Relaxed structures: Cs4IrO4

Films of Cs4IrO4 with (010) faces were cut to different thicknesses. Each has the bulk's composition, and bare surfaces. The in-plane lattice was held at the bulk's, and all atoms relaxed.

Cs4IrO4 (C2/m), spin-polarized, relaxed in r2SCAN (VASP):
{"group": "C2/m", "cell": {"a": 10.44, "b": 6.747, "c": 6.732, "beta": 108.81}, "sites": [["Cs", "4i", 0.1158, 0.5, 0.843], ["Cs", "4i", 0.1904, 0, 0.5888], ["Ir", "2a", 0, 0, 0], ["O", "8j", 0.108, 0.2018, 0.1804]]}

Cs4IrO4 (C2/m), spin-polarized, relaxed in PBEsol (Quantum ESPRESSO):
{"group": "C2/m", "cell": {"a": 10.304, "b": 6.635, "c": 6.638, "beta": 108.96}, "sites": [["Cs", "4i", 0.1161, 0.5, 0.846], ["Cs", "4i", 0.1897, 0, 0.587], ["Ir", "2a", 0, 0, 0], ["O", "8j", 0.1096, 0.2042, 0.1817]]}

The (010) surface of Cs4IrO4 (C2/m), 6.7 Å film, spin-polarized, relaxed in r2SCAN (VASP):
18
Lattice="10.4249 -0.0138 0 -2.1693 6.3566 0 0 0 19.0444" pbc="T T F"
Cs 3.239 0.335 6.826
Cs 5.016 6.008 6.826
O 5.138 2.239 7.61
O 3.117 4.104 7.61
Cs 0.675 3.099 8.417
Cs 7.58 3.244 8.417
O 9.174 0.568 8.732
O -0.919 5.775 8.732
Ir 4.128 3.171 8.966
Ir 0 0 10.078
O 5.379 2.59 10.312
O 2.877 3.753 10.312
Cs 3.452 0.073 10.627
Cs 4.803 6.27 10.627
O 9.415 0.918 11.434
O -1.159 5.424 11.434
Cs 0.889 2.836 12.218
Cs 7.367 3.507 12.218

The (010) surface of Cs4IrO4 (C2/m), 6.7 Å film, spin-polarized, relaxed in PBEsol (Quantum ESPRESSO):
18
Lattice="10.2864 0.006 0 -2.1286 6.2886 0 0 0 19.0444" pbc="T T F"
Cs 3.186 0.419 6.864
Cs 4.972 5.876 6.864
O 5.085 2.227 7.666
O 3.072 4.068 7.666
Cs 0.672 3.118 8.449
Cs 7.486 3.176 8.449
O 9.033 0.573 8.693
O -0.875 5.722 8.693
Ir 4.079 3.147 9.019
Ir 0 0 10.025
O 5.332 2.581 10.352
O 2.826 3.714 10.352
Cs 3.407 0.029 10.595
Cs 4.75 6.265 10.595
O 9.28 0.926 11.378
O -1.122 5.368 11.378
Cs 0.893 2.729 12.18
Cs 7.265 3.566 12.18

The (010) surface of Cs4IrO4 (C2/m), 10.0 Å film, spin-polarized, relaxed in r2SCAN (VASP):
27
Lattice="10.4249 -0.0138 0 -2.1693 6.3566 0 0 0 22.3733" pbc="T T F"
O 5.486 2.928 6.606
O 2.769 3.415 6.606
Cs 6.888 0.788 7.532
Cs 1.368 5.554 7.532
Ir 4.128 3.171 7.888
Cs 0.81 1.801 7.992
Cs 7.445 4.541 7.992
O 5.473 2.769 9.268
O 2.783 3.574 9.268
O 9.153 0.457 9.806
O -0.898 5.886 9.806
Ir 0 0 11.187
Cs 3.6 1.395 11.187
Cs 7.574 2.488 11.187
Cs 0.682 3.854 11.187
Cs 4.655 4.948 11.187
O 9.153 0.457 12.568
O -0.898 5.886 12.568
O 5.473 2.769 13.105
O 2.783 3.574 13.105
Cs 0.81 1.801 14.382
Cs 7.445 4.541 14.382
Ir 4.128 3.171 14.486
Cs 6.888 0.788 14.841
Cs 1.368 5.554 14.841
O 5.486 2.928 15.767
O 2.769 3.415 15.767

The (010) surface of Cs4IrO4 (C2/m), 10.0 Å film, spin-polarized, relaxed in PBEsol (Quantum ESPRESSO):
27
Lattice="10.2864 0.006 0 -2.1286 6.2886 0 0 0 22.3733" pbc="T T F"
O 5.434 2.923 6.672
O 2.723 3.371 6.672
Cs 6.79 0.831 7.602
Cs 1.367 5.464 7.602
Ir 4.079 3.147 7.943
Cs 0.821 1.76 8.069
Cs 7.336 4.535 8.069
O 5.411 2.748 9.314
O 2.747 3.546 9.314
O 9.012 0.473 9.811
O -0.854 5.822 9.811
Ir 0 0 11.187
Cs 3.54 1.403 11.187
Cs 7.499 2.467 11.187
Cs 0.658 3.827 11.187
Cs 4.618 4.892 11.187
O 9.012 0.473 12.562
O -0.854 5.822 12.562
O 5.411 2.748 13.059
O 2.747 3.546 13.059
Cs 0.821 1.76 14.304
Cs 7.336 4.535 14.304
Ir 4.079 3.147 14.431
Cs 6.79 0.831 14.771
Cs 1.367 5.464 14.771
O 5.434 2.923 15.702
O 2.723 3.371 15.702

The (010) surface of Cs4IrO4 (C2/m), 13.3 Å film, spin-polarized, relaxed in r2SCAN (VASP):
36
Lattice="10.4249 -0.0138 0 -2.1693 6.3566 0 0 0 25.7022" pbc="T T F"
O 5.469 2.872 6.652
O 2.787 3.47 6.652
Cs 6.898 0.726 7.559
Cs 1.358 5.616 7.559
Cs 0.787 1.849 7.912
Ir 4.128 3.171 7.938
Cs 7.469 4.494 7.912
O 5.468 2.747 9.322
O 2.787 3.595 9.322
O 9.138 0.469 9.649
O -0.883 5.874 9.649
Ir 0 0 11.025
Cs 3.553 1.425 11.208
Cs 7.573 2.508 11.198
Cs 0.682 3.835 11.198
Cs 4.703 4.918 11.208
O 9.144 0.41 12.388
O -0.888 5.933 12.388
O 5.409 2.748 13.315
O 2.847 3.595 13.315
Cs 6.979 0.65 14.504
Cs 0.575 1.747 14.494
Cs 7.68 4.596 14.494
Cs 1.276 5.693 14.504
Ir 4.128 3.171 14.677
O 5.414 2.689 16.053
O 2.841 3.654 16.053
O 9.084 0.41 16.38
O -0.829 5.933 16.38
Ir 0 0 17.765
Cs 3.341 1.322 17.791
Cs 4.915 5.021 17.791
Cs 7.655 2.431 18.143
Cs 0.6 3.912 18.143
O 9.084 0.285 19.05
O -0.828 6.058 19.05

The (010) surface of Cs4IrO4 (C2/m), 13.3 Å film, spin-polarized, relaxed in PBEsol (Quantum ESPRESSO):
36
Lattice="10.2864 0.006 0 -2.1286 6.2886 0 0 0 25.7022" pbc="T T F"
O 5.419 2.871 6.746
O 2.739 3.424 6.746
Cs 6.793 0.774 7.663
Cs 1.365 5.52 7.663
Cs 0.808 1.805 8.001
Ir 4.079 3.147 8.026
Cs 7.35 4.49 8.001
O 5.414 2.735 9.399
O 2.744 3.56 9.399
O 9.005 0.488 9.69
O -0.847 5.807 9.69
Ir 0 0 11.056
Cs 7.493 2.488 11.226
Cs 0.665 3.807 11.226
Cs 3.502 1.436 11.251
Cs 4.656 4.859 11.251
O 9.007 0.417 12.414
O -0.849 5.877 12.414
O 5.359 2.736 13.289
O 2.799 3.558 13.289
Cs 6.872 0.666 14.476
Cs 0.577 1.711 14.451
Cs 7.581 4.583 14.451
Cs 1.286 5.629 14.476
Ir 4.079 3.147 14.646
O 5.36 2.665 16.012
O 2.798 3.629 16.012
O 8.952 0.418 16.303
O -0.794 5.876 16.303
Ir 0 0 17.677
Cs 3.271 1.343 17.701
Cs 4.887 4.952 17.701
Cs 7.572 2.379 18.039
Cs 0.585 3.916 18.039
O 8.947 0.283 18.956
O -0.789 6.012 18.956
